Relaxed structures: NbReS2Te2

Films of NbReS2Te2 with (110) faces were cut to different thicknesses. Each has the bulk's composition, and bare surfaces. Indices refer to the conventional cell of the ordered crystal (Imm2). The in-plane lattice was held at the bulk's, and all atoms relaxed.

The (110) surface of NbReS2Te2 (Imm2), 5.1 Å film, relaxed in PBEsol:
12
Lattice="7.2414 -0.0005 0 -0.0521 7.2412 0 0 0 15.7313" pbc="T T F"
Te 7.223 2.306 5.615
S 3.567 1.591 6.45
Te 0.052 5.301 6.671
S 3.423 5.295 6.671
Re 2.051 3.401 6.851
Nb 4.954 3.528 6.955
Nb 3.241 1.802 8.776
Re 3.347 4.707 8.881
S 1.463 3.321 9.061
Te 1.433 6.691 9.06
S 5.168 3.203 9.281
Te 4.426 6.784 10.116

The (110) surface of NbReS2Te2 (Imm2), 10.2 Å film, relaxed in PBEsol:
24
Lattice="7.2414 -0.0005 0 -0.0521 7.2412 0 0 0 20.823" pbc="T T F"
Te 7.181 2.17 5.728
S 3.478 1.513 6.542
Te 7.185 5.048 6.464
S 3.341 5.204 6.621
Re 2.018 3.327 6.992
Nb 4.861 3.423 6.966
Re 3.275 4.751 8.93
Nb 3.169 1.877 8.964
Te 1.416 6.795 8.996
S 1.352 3.402 9.189
Te 4.987 6.892 9.198
S 5.117 3.316 9.264
S 6.76 1.555 11.634
S 6.82 5.032 11.559
Te 3.243 5.137 11.625
Te 3.367 1.466 11.827
Re 5.373 6.863 11.893
Nb 1.004 6.991 11.859
Re 6.839 0.889 13.831
Nb 6.711 5.287 13.857
S 4.92 6.794 14.202
S 1.371 6.684 14.281
Te 5.103 2.952 14.359
Te 0.74 2.976 15.095

The (110) surface of NbReS2Te2 (Imm2), 15.3 Å film, relaxed in PBEsol:
36
Lattice="7.2414 -0.0005 0 -0.0521 7.2412 0 0 0 25.9148" pbc="T T F"
Te 0.012 2.31 5.619
S 3.563 1.561 6.435
Te 0.029 5.167 6.572
S 3.421 5.254 6.629
Re 2.091 3.368 6.944
Nb 4.94 3.47 6.929
Nb 3.238 1.884 8.851
Re 3.31 4.763 8.93
Te 1.434 6.791 8.985
S 1.409 3.373 9.143
S 5.154 3.326 9.232
Te 5.019 6.883 9.245
Te 3.216 5.101 11.631
Te 3.286 1.367 11.68
S 6.715 1.518 11.663
S 6.779 4.984 11.677
Nb 0.92 6.937 11.871
Re 5.343 6.84 11.976
Re 6.717 0.93 13.939
Nb 6.588 5.352 14.044
Te 4.934 3.027 14.235
S 1.29 6.749 14.238
Te 1.2 3.07 14.283
S 4.755 6.838 14.252
S 2.988 1.144 16.683
Te 6.672 1.253 16.67
S 2.915 4.889 16.772
Te 6.738 4.839 16.93
Re 1.538 2.979 16.985
Nb 4.417 3.071 17.064
Nb 2.843 1.358 18.986
Re 2.924 4.207 18.971
S 1.048 2.864 19.286
Te 1.111 6.256 19.343
S 4.742 2.749 19.479
Te 3.967 6.293 20.296
